Relaxed structures: InGa5Al2As8

One point defect at a time was put into InGa5Al2As8: In-on-Ga antisite (site 3 of 5); As vacancy (site 5 of 8); F interstitial. The perfect cell has 48 atoms. Its lattice was held, and the atoms relaxed.

A neutral In-on-Ga antisite (site 3 of 5) in InGa5Al2As8 (R3m), 48-atom cell, relaxed in r2SCAN:
48
Lattice="-6.0709 -3.505 0 0 -7.01 0 2.0236 1.1683 26.4834" pbc="T T T"
Ga -4.053 -7.007 0.028
Ga -2.018 -3.502 0.028
Ga 0 -0.007 0.028
As -4.059 -7.003 2.474
As -2.011 -3.498 2.474
As 0 -0.014 2.474
Ga -2.042 -8.168 3.268
Ga -4.029 -4.663 3.268
Ga 0 -4.694 3.268
As -2.126 -8.119 5.711
As 0 -4.792 5.711
As -3.945 -4.614 5.711
Ga -2.024 -5.842 6.566
Ga -4.047 -2.337 6.566
In 0 -2.337 6.578
As -2.024 -5.842 9.034
As -4.047 -2.337 9.034
As 0 -2.337 9.184
Al -4.03 -7.02 9.866
Al 0 -6.99 9.866
Al -2.041 -3.515 9.866
As -4.037 -7.016 12.32
As 0 -6.998 12.32
As -2.034 -3.511 12.321
Ga -4.052 -4.676 13.121
Ga 0 -4.668 13.121
Ga -2.019 -1.171 13.121
As -4.051 -4.676 15.552
As 0 -4.668 15.553
As -2.019 -1.171 15.553
In -2.024 -5.842 16.582
In -4.047 -2.337 16.582
In 0 -2.337 16.597
As -2.024 -5.841 19.211
As -4.047 -2.337 19.211
As 0.001 -2.336 19.221
Ga -4.046 -7.012 20.015
Ga -0.001 -7.008 20.015
Ga -2.024 -3.505 20.015
As -4.047 -7.012 22.47
As -0.002 -7.009 22.47
As -2.023 -3.505 22.47
Al -4.048 -4.674 23.249
Al 0 -4.673 23.259
Al -2.023 -1.169 23.259
As -4.048 -4.674 25.698
As 0 -4.673 25.714
As -2.024 -1.169 25.714

A neutral In-on-Ga antisite (site 3 of 5) in InGa5Al2As8 (R3m), 48-atom cell, relaxed in PBEsol:
48
Lattice="-6.0629 -3.5004 0 0 -7.0008 0 2.021 1.1668 26.4341" pbc="T T T"
Ga -4.048 -6.997 0.027
Ga -2.015 -3.497 0.027
Ga 0 -0.007 0.027
As -4.054 -6.994 2.47
As -2.009 -3.493 2.471
As 0 -0.014 2.47
Ga -2.038 -8.158 3.261
Ga -4.025 -4.657 3.261
Ga 0 -4.687 3.261
As -2.121 -8.11 5.701
As 0 -4.783 5.701
As -3.942 -4.609 5.701
Ga -2.021 -5.834 6.553
Ga -4.042 -2.334 6.553
In 0 -2.334 6.568
As -2.021 -5.834 9.015
As -4.042 -2.334 9.015
As 0 -2.334 9.168
Al -4.023 -7.012 9.849
Al 0 -6.979 9.849
Al -2.04 -3.511 9.849
As -4.032 -7.007 12.303
As 0 -6.989 12.303
As -2.031 -3.506 12.303
Ga -4.048 -4.67 13.097
Ga 0 -4.661 13.098
Ga -2.016 -1.17 13.098
As -4.047 -4.67 15.527
As 0 -4.662 15.527
As -2.016 -1.169 15.527
In -2.021 -5.834 16.553
In -4.042 -2.334 16.553
In 0 -2.333 16.569
As -2.022 -5.834 19.172
As -4.042 -2.335 19.172
As 0.001 -2.333 19.183
Ga -4.04 -7.003 19.972
Ga -0.001 -6.998 19.972
Ga -2.021 -3.501 19.972
As -4.041 -7.003 22.424
As -0.002 -6.999 22.424
As -2.02 -3.5 22.424
Al -4.042 -4.667 23.203
Al 0 -4.667 23.215
Al -2.021 -1.167 23.215
As -4.042 -4.667 25.651
As 0 -4.667 25.669
As -2.021 -1.167 25.669

A neutral As vacancy (site 5 of 8) in InGa5Al2As8 (R3m), 48-atom cell, spin-polarized, relaxed in r2SCAN:
47
Lattice="-6.0709 -3.505 0 0 -7.01 0 2.0236 1.1683 26.4834" pbc="T T T"
Ga -4.057 -7.015 0.046
Ga -0.012 -7.015 0.043
Ga -2.034 -3.513 0.043
As -4.041 -7.006 2.509
As 0.005 -7.006 2.508
As -2.018 -3.503 2.508
Ga -4.04 -4.669 3.319
Ga 0.009 -4.668 3.32
Ga -2.016 -1.165 3.319
As -2.001 -8.164 5.786
As -4.024 -4.661 5.786
As 0.028 -4.657 5.787
Ga -1.993 -5.824 6.596
Ga -4.02 -2.326 6.602
Ga 0.023 -2.318 6.602
As -1.977 -5.815 9.067
As -4 -2.32 9.077
As 0.038 -2.304 9.077
Al -4.005 -6.986 9.848
Al 0.043 -6.973 9.891
Al -1.97 -3.486 9.891
As -3.965 -6.962 12.306
As 0.058 -6.965 12.375
As -1.956 -3.477 12.375
Ga -1.974 -8.141 13.159
Ga -3.99 -4.649 13.159
Ga 0.114 -4.608 13.206
As -2.086 -8.175 15.604
As -4.075 -4.728 15.604
In -4.471 -9.198 16.417
In -0.083 -2.778 16.417
In -1.73 -5.672 16.563
As -4.115 -9.367 19.104
As -0.051 -2.385 19.104
As -2.077 -5.873 19.194
Ga -4.125 -7.055 19.963
Ga -2.067 -3.527 19.953
Ga -0.041 -0.026 19.953
As -4.079 -7.028 22.437
As -2.063 -3.514 22.431
As -0.028 -0.03 22.431
Al -2.053 -8.194 23.24
Al -4.076 -4.691 23.24
Al -0.034 -4.693 23.224
As -2.036 -8.184 25.711
As -4.059 -4.681 25.711
As -0.015 -4.682 25.701

A neutral As vacancy (site 5 of 8) in InGa5Al2As8 (R3m), 48-atom cell, spin-polarized, relaxed in PBEsol:
47
Lattice="-6.0629 -3.5004 0 0 -7.0008 0 2.021 1.1668 26.4341" pbc="T T T"
Ga -4.039 -6.999 0.032
Ga -0.001 -6.999 0.033
Ga -2.02 -3.502 0.033
As -4.04 -7 2.502
As 0.001 -6.999 2.503
As -2.019 -3.501 2.503
Ga -4.041 -4.666 3.309
Ga 0.002 -4.666 3.312
Ga -2.019 -1.166 3.309
As -2.019 -8.166 5.78
As -4.04 -4.667 5.78
As 0.004 -4.665 5.786
Ga -2.019 -5.833 6.59
Ga -4.037 -2.335 6.59
Ga 0.001 -2.329 6.59
As -2.019 -5.833 9.071
As -4.038 -2.336 9.07
As 0 -2.329 9.07
Al -4.044 -7.002 9.866
Al 0.002 -6.995 9.88
Al -2.015 -3.501 9.88
As -4.003 -6.978 12.35
As -2.053 -3.476 12.371
As 0.005 -0.04 12.371
Ga 0.007 -4.663 12.873
Ga -2.023 -8.16 13.262
Ga -4.036 -4.673 13.262
As -2.062 -8.133 15.679
As -4.032 -4.721 15.679
In -4.463 -9.159 16.408
In -1.583 -5.581 16.43
In -0.059 -2.786 16.408
As -4.051 -9.332 19.071
As -2.007 -5.826 19.08
As -0.002 -2.343 19.071
Ga -4.054 -7.008 19.884
Ga 0.002 -6.988 19.898
Ga -2.008 -3.505 19.898
As -4.034 -6.996 22.366
As -2.029 -3.495 22.376
As 0 -0.009 22.376
Al -2.022 -8.167 23.182
Al -4.042 -4.669 23.182
Al 0.001 -4.666 23.161
As 0.001 -4.667 25.645
As -4.041 -4.667 25.659
As -2.02 -1.166 25.659

A neutral F interstitial in InGa5Al2As8 (R3m), 48-atom cell, relaxed in r2SCAN:
49
Lattice="-6.0709 -3.505 0 0 -7.01 0 2.0236 1.1683 26.4834" pbc="T T T"
Ga -3.996 -6.98 0.07
Ga -0.051 -6.98 0.07
Ga -2.023 -3.564 0.07
As -4.037 -7.004 2.545
As -0.009 -7.004 2.545
As -2.023 -3.516 2.545
Ga -4.051 -4.671 3.334
Ga 0.004 -4.671 3.334
Ga -2.023 -1.173 3.334
As -4.05 -4.672 5.802
As 0.003 -4.672 5.802
As -2.024 -1.172 5.802
Ga -2.024 -5.842 6.594
Ga -4.047 -2.337 6.603
Ga 0 -2.337 6.603
As -2.024 -5.842 9.065
As -4.047 -2.337 9.071
As 0 -2.337 9.071
Al -4.048 -7.01 9.859
Al -0.001 -7.009 9.859
Al -2.024 -3.507 9.859
As -4.049 -7.011 12.324
As -0.001 -7.009 12.324
As -2.023 -3.506 12.324
Ga -4.048 -4.674 13.135
Ga -0.001 -4.674 13.142
Ga -2.025 -1.169 13.135
As -4.047 -4.673 15.57
As 0 -4.673 15.579
As -2.024 -1.168 15.57
In -2.028 -5.844 16.668
In -4.044 -2.339 16.668
In -0.001 -2.333 16.668
As -2.043 -5.853 19.271
As -4.026 -2.348 19.27
As 0.001 -2.313 19.27
Ga -4.066 -7.021 20.118
Ga 0 -6.989 20.118
Ga -2.006 -3.515 20.118
F 0.001 -4.673 21.122
As -3.943 -6.95 22.595
As -2.126 -3.445 22.595
As 0.001 -0.119 22.595
Al 0 -4.673 22.903
Al -4.047 -4.673 23.394
Al -2.023 -1.168 23.394
As 0.001 -4.673 25.607
As -4.047 -4.673 25.847
As -2.023 -1.168 25.847

A neutral F interstitial in InGa5Al2As8 (R3m), 48-atom cell, relaxed in PBEsol:
49
Lattice="-6.0629 -3.5004 0 0 -7.0008 0 2.021 1.1668 26.4341" pbc="T T T"
Ga -3.986 -6.968 0.067
Ga -0.056 -6.968 0.067
Ga -2.021 -3.566 0.067
As -4.032 -6.995 2.538
As -0.01 -6.995 2.537
As -2.021 -3.512 2.537
Ga -4.046 -4.665 3.325
Ga 0.004 -4.665 3.325
Ga -2.021 -1.172 3.325
As -4.045 -4.665 5.789
As 0.003 -4.665 5.789
As -2.021 -1.171 5.789
Ga -2.021 -5.834 6.578
Ga -4.042 -2.334 6.588
Ga 0 -2.334 6.588
As -2.022 -5.834 9.045
As -4.042 -2.334 9.052
As 0 -2.333 9.052
Al -4.042 -7.001 9.843
Al -0.002 -7 9.843
Al -2.021 -3.502 9.843
As -4.043 -7.002 12.307
As -0.001 -7 12.307
As -2.02 -3.502 12.307
Ga -4.043 -4.668 13.113
Ga -0.001 -4.668 13.12
Ga -2.022 -1.167 13.113
As -4.042 -4.667 15.547
As -2.021 -1.167 15.547
As 0 -4.667 15.556
In -2.025 -5.836 16.642
In -4.039 -2.336 16.641
In 0 -2.33 16.641
As -2.041 -5.845 19.236
As -4.021 -2.345 19.236
As 0.001 -2.309 19.236
Ga -4.06 -7.011 20.077
Ga 0 -6.981 20.076
Ga -2.003 -3.51 20.076
F 0.001 -4.667 21.068
As -3.939 -6.942 22.551
As -2.122 -3.441 22.55
As 0 -0.117 22.55
Al 0 -4.667 22.866
Al -4.042 -4.667 23.356
Al -2.021 -1.167 23.356
As 0 -4.667 25.539
As -4.042 -4.667 25.808
As -2.021 -1.167 25.808
